Relaxed structures: Zr3W3Al2C4

One point defect at a time was put into Zr3W3Al2C4: Al vacancy (next to 6 Al, 3 W and 3 Zr); W-on-Zr antisite (site 3 of 3). The perfect cell has 48 atoms. Its lattice was held, and the atoms relaxed.

Zr3W3Al2C4 (P3m1), relaxed in r2SCAN:
{"group": "P3m1", "cell": {"a": 3.146, "c": 19.183}, "sites": [["Al", "1a", 0, 0, 0.2415], ["Al", "1a", 0, 0, 0.7507], ["C", "1b", "1/3", "2/3", 0.5832], ["C", "1b", "1/3", "2/3", 0.9202], ["C", "1c", "2/3", "1/3", 0.07], ["C", "1c", "2/3", "1/3", 0.4331], ["W", "1b", "1/3", "2/3", 0.1299], ["W", "1c", "2/3", "1/3", 0.6409], ["W", "1c", "2/3", "1/3", 0.8602], ["Zr", "1a", 0, 0, 0.5081], ["Zr", "1a", 0, 0, 0.9955], ["Zr", "1b", "1/3", "2/3", 0.3668]]}

Zr3W3Al2C4 (P3m1), relaxed in r2SCAN+rVV10:
{"group": "P3m1", "cell": {"a": 3.14, "c": 19.158}, "sites": [["Al", "1a", 0, 0, 0.2416], ["Al", "1a", 0, 0, 0.7507], ["C", "1b", "1/3", "2/3", 0.5832], ["C", "1b", "1/3", "2/3", 0.9202], ["C", "1c", "2/3", "1/3", 0.0699], ["C", "1c", "2/3", "1/3", 0.4332], ["W", "1b", "1/3", "2/3", 0.1299], ["W", "1c", "2/3", "1/3", 0.641], ["W", "1c", "2/3", "1/3", 0.86], ["Zr", "1a", 0, 0, 0.5081], ["Zr", "1a", 0, 0, 0.9955], ["Zr", "1b", "1/3", "2/3", 0.3667]]}

A neutral Al vacancy (next to 6 Al, 3 W and 3 Zr) in Zr3W3Al2C4 (P3m1), 48-atom cell, relaxed in r2SCAN:
{"group": "P3m1", "cell": {"a": 6.293, "c": 19.183}, "sites": [["Al", "1b", "1/3", "2/3", 0.7507], ["Al", "3d", 0.3331, 0.1665, 0.7506], ["Al", "3d", 0.3361, 0.1681, 0.2412], ["C", "1a", 0, 0, 0.5824], ["C", "1a", 0, 0, 0.9208], ["C", "1c", "2/3", "1/3", 0.0726], ["C", "1c", "2/3", "1/3", 0.4305], ["C", "3d", 0.0001, 0.5, 0.5825], ["C", "3d", 0.1659, 0.3318, 0.0716], ["C", "3d", 0.1669, 0.3338, 0.4318], ["C", "3d", 0.5001, 0.0001, 0.9208], ["W", "1a", 0, 0, 0.1315], ["W", "1c", "2/3", "1/3", 0.64], ["W", "1c", "2/3", "1/3", 0.8606], ["W", "3d", 0.0016, 0.5008, 0.1306], ["W", "3d", 0.1666, 0.3332, 0.861], ["W", "3d", 0.1667, 0.3333, 0.6399], ["Zr", "1a", 0, 0, 0.3661], ["Zr", "1b", "1/3", "2/3", 0.5071], ["Zr", "1b", "1/3", "2/3", 0.9963], ["Zr", "3d", 0.0002, 0.5001, 0.3657], ["Zr", "3d", 0.3329, 0.1665, 0.5072], ["Zr", "3d", 0.3336, 0.1668, 0.9967]]}

A neutral Al vacancy (next to 6 Al, 3 W and 3 Zr) in Zr3W3Al2C4 (P3m1), 48-atom cell, relaxed in PBEsol:
{"group": "P3m1", "cell": {"a": 6.252, "c": 19.111}, "sites": [["Al", "1b", "1/3", "2/3", 0.7506], ["Al", "3d", 0.333, 0.1665, 0.7506], ["Al", "3d", 0.334, 0.167, 0.2417], ["C", "1a", 0, 0, 0.5817], ["C", "1a", 0, 0, 0.9213], ["C", "1c", "2/3", "1/3", 0.0727], ["C", "1c", "2/3", "1/3", 0.4306], ["C", "3d", 0.0001, 0.5001, 0.5819], ["C", "3d", 0.166, 0.3321, 0.0716], ["C", "3d", 0.167, 0.334, 0.4318], ["C", "3d", 0.5001, 0.0002, 0.9213], ["W", "1a", 0, 0, 0.131], ["W", "1c", "2/3", "1/3", 0.6394], ["W", "1c", "2/3", "1/3", 0.8613], ["W", "3d", 0.0015, 0.5007, 0.1305], ["W", "3d", 0.1666, 0.3332, 0.6393], ["W", "3d", 0.1666, 0.3332, 0.8616], ["Zr", "1a", 0, 0, 0.3665], ["Zr", "1b", "1/3", "2/3", 0.5068], ["Zr", "1b", "1/3", "2/3", 0.9965], ["Zr", "3d", 0.0002, 0.5001, 0.3657], ["Zr", "3d", 0.3331, 0.1666, 0.5069], ["Zr", "3d", 0.3337, 0.1668, 0.9969]]}

A neutral Al vacancy (next to 6 Al, 3 W and 3 Zr) in Zr3W3Al2C4 (P3m1), 48-atom cell, relaxed in r2SCAN+rVV10:
{"group": "P3m1", "cell": {"a": 6.28, "c": 19.158}, "sites": [["Al", "1b", "1/3", "2/3", 0.7507], ["Al", "3d", 0.3331, 0.1665, 0.7506], ["Al", "3d", 0.3356, 0.1678, 0.2413], ["C", "1a", 0, 0, 0.5823], ["C", "1a", 0, 0, 0.9209], ["C", "1c", "2/3", "1/3", 0.0727], ["C", "1c", "2/3", "1/3", 0.4305], ["C", "3d", 0.0001, 0.5, 0.5825], ["C", "3d", 0.1659, 0.3318, 0.0716], ["C", "3d", 0.1669, 0.3338, 0.4318], ["C", "3d", 0.5001, 0.0002, 0.9209], ["W", "1a", 0, 0, 0.1316], ["W", "1c", "2/3", "1/3", 0.6401], ["W", "1c", "2/3", "1/3", 0.8606], ["W", "3d", 0.002, 0.501, 0.1309], ["W", "3d", 0.1666, 0.3332, 0.8609], ["W", "3d", 0.1667, 0.3333, 0.64], ["Zr", "1a", 0, 0, 0.366], ["Zr", "1b", "1/3", "2/3", 0.5071], ["Zr", "1b", "1/3", "2/3", 0.9963], ["Zr", "3d", 0.0004, 0.5002, 0.3654], ["Zr", "3d", 0.333, 0.1665, 0.5072], ["Zr", "3d", 0.3337, 0.1668, 0.9968]]}

A neutral W-on-Zr antisite (site 3 of 3) in Zr3W3Al2C4 (P3m1), 48-atom cell, relaxed in r2SCAN:
{"group": "P3m1", "cell": {"a": 6.293, "c": 19.183}, "sites": [["Al", "1a", 0, 0, 0.2398], ["Al", "1a", 0, 0, 0.7516], ["Al", "3d", 0.0077, 0.5039, 0.7522], ["Al", "3d", 0.5008, 0.0015, 0.2396], ["C", "1b", "1/3", "2/3", 0.0687], ["C", "1b", "1/3", "2/3", 0.4327], ["C", "1c", "2/3", "1/3", 0.5836], ["C", "1c", "2/3", "1/3", 0.9203], ["C", "3d", 0.16, 0.32, 0.9236], ["C", "3d", 0.1663, 0.3327, 0.5833], ["C", "3d", 0.3285, 0.1643, 0.0679], ["C", "3d", 0.3332, 0.1666, 0.4327], ["W", "1a", 0, 0, 0.0011], ["W", "1b", "1/3", "2/3", 0.6403], ["W", "1b", "1/3", "2/3", 0.8646], ["W", "1c", "2/3", "1/3", 0.1249], ["W", "3d", 0.1654, 0.3309, 0.1278], ["W", "3d", 0.3274, 0.1637, 0.862], ["W", "3d", 0.333, 0.1665, 0.6416], ["Zr", "1a", 0, 0, 0.5079], ["Zr", "1c", "2/3", "1/3", 0.3663], ["Zr", "3d", 0.0011, 0.5005, 0.9948], ["Zr", "3d", 0.1666, 0.3332, 0.366], ["Zr", "3d", 0.5001, 0.0002, 0.5079]]}

A neutral W-on-Zr antisite (site 3 of 3) in Zr3W3Al2C4 (P3m1), 48-atom cell, relaxed in PBEsol:
{"group": "P3m1", "cell": {"a": 6.252, "c": 19.111}, "sites": [["Al", "1a", 0, 0, 0.2404], ["Al", "1a", 0, 0, 0.7516], ["Al", "3d", 0.0055, 0.5028, 0.7521], ["Al", "3d", 0.5008, 0.0015, 0.2402], ["C", "1b", "1/3", "2/3", 0.0688], ["C", "1b", "1/3", "2/3", 0.4327], ["C", "1c", "2/3", "1/3", 0.5829], ["C", "1c", "2/3", "1/3", 0.9208], ["C", "3d", 0.1608, 0.3217, 0.924], ["C", "3d", 0.1664, 0.3328, 0.5828], ["C", "3d", 0.3277, 0.1639, 0.0677], ["C", "3d", 0.3332, 0.1666, 0.4328], ["W", "1a", 0, 0, 0.9994], ["W", "1b", "1/3", "2/3", 0.64], ["W", "1b", "1/3", "2/3", 0.8652], ["W", "1c", "2/3", "1/3", 0.125], ["W", "3d", 0.1655, 0.331, 0.1276], ["W", "3d", 0.3285, 0.1642, 0.8626], ["W", "3d", 0.3332, 0.1666, 0.6409], ["Zr", "1a", 0, 0, 0.5077], ["Zr", "1c", "2/3", "1/3", 0.3665], ["Zr", "3d", 0.0007, 0.5003, 0.9952], ["Zr", "3d", 0.1666, 0.3333, 0.3663], ["Zr", "3d", 0.5001, 0.0001, 0.5076]]}

A neutral W-on-Zr antisite (site 3 of 3) in Zr3W3Al2C4 (P3m1), 48-atom cell, relaxed in r2SCAN+rVV10:
{"group": "P3m1", "cell": {"a": 6.28, "c": 19.158}, "sites": [["Al", "1a", 0, 0, 0.2399], ["Al", "1a", 0, 0, 0.7516], ["Al", "3d", 0.0081, 0.504, 0.7522], ["Al", "3d", 0.5008, 0.0015, 0.2397], ["C", "1b", "1/3", "2/3", 0.0687], ["C", "1b", "1/3", "2/3", 0.4327], ["C", "1c", "2/3", "1/3", 0.5835], ["C", "1c", "2/3", "1/3", 0.9203], ["C", "3d", 0.16, 0.32, 0.9237], ["C", "3d", 0.1663, 0.3326, 0.5833], ["C", "3d", 0.3285, 0.1642, 0.0679], ["C", "3d", 0.3332, 0.1666, 0.4327], ["W", "1a", 0, 0, 0.0009], ["W", "1b", "1/3", "2/3", 0.6404], ["W", "1b", "1/3", "2/3", 0.8646], ["W", "1c", "2/3", "1/3", 0.125], ["W", "3d", 0.1655, 0.331, 0.1279], ["W", "3d", 0.3276, 0.1638, 0.8619], ["W", "3d", 0.333, 0.1665, 0.6417], ["Zr", "1a", 0, 0, 0.5079], ["Zr", "1c", "2/3", "1/3", 0.3661], ["Zr", "3d", 0.001, 0.5005, 0.9948], ["Zr", "3d", 0.1666, 0.3332, 0.3659], ["Zr", "3d", 0.5001, 0.0002, 0.5078]]}
